Crystal record: Y2ScHf3Ir6 (Immm)

This crystal was derived from ScHfIr2 (I4/mmm) by replacing 66.7% of the Sc by Y in an ordered pattern.

The DFT code relaxed the cell in r2SCAN, with the DFT code's soft PAW datasets, plane waves to 500 eV, Gaussian smearing of 0.1 eV. A copy was also relaxed with the hybrid HSE06 and PBEsol.

Computing times, on virtual CPUs of a shared AMD EPYC server
Method | k-points | One run
r2SCAN | 7×7×7 | 89 s on 2 CPUs
PBEsol | 7×7×7 | 91 s on 1 CPU
r2SCAN+SOC | 7×7×7 | 2.1 min on 4 CPUs
HSE12s | 7×7×7 | 85 s on 16 CPUs
HSE06 | 7×7×7 | 2.6 min on 16 CPUs
One run is the wall time to compute the 12-atom cell from scratch, at fixed geometry with those k-points, plus any analysis of its bands, orbitals and charges, which differs between methods.

HSE06 tends to make a metal's bands too wide and its moments too large, so a GGA is often nearer to measurement. The density of states is a broadened average over interpolated bands, and can be 20% or more from the value at the Fermi level itself.

The crystal is orthorhombic (Immm). Its primitive cell in POSCAR format:
Y2ScHf3Ir6
1.0
0 -4.536 0
0 0 6.9966
-6.8137 2.268 -3.4983
Y Sc Hf Ir
2 1 3 6
Direct
0.002 0.002 0.0039
0.3314 0.3314 0.6627
0.6667 0.6667 0.3333
0.0017 0.5017 0.0033
0.3317 0.8317 0.6633
0.6667 0.1667 0.3333
0.5034 0.2616 0.0069
0.8299 0.5881 0.6598
0.1667 0.902 0.3333
0.8299 0.0717 0.6598
0.1667 0.4314 0.3333
0.5034 0.7453 0.0069

At 0 K, PBEsol finds no imaginary vibration at the zone centre. Its r2SCAN energy of mixing from ScHfIr2 and YHfIr2 in the I4/mmm structure is +5 meV/atom.

Formation energy (eV/atom): r2SCAN gives −0.927, HSE06 gives −0.992, PBEsol gives −0.816
Volume per atom (Å³): r2SCAN gives 18.02, HSE06 gives 17.94, PBEsol gives 17.63
Bulk modulus (GPa): r2SCAN gives 179, PBEsol gives 181
Density of states within 0.4 eV of E_F (states/eV per atom): r2SCAN gives 0.60, HSE06 gives 0.38, PBEsol gives 0.63
Shear modulus (GPa): r2SCAN gives 38

It has no band gap in r2SCAN. It has none in HSE12s or HSE06 either.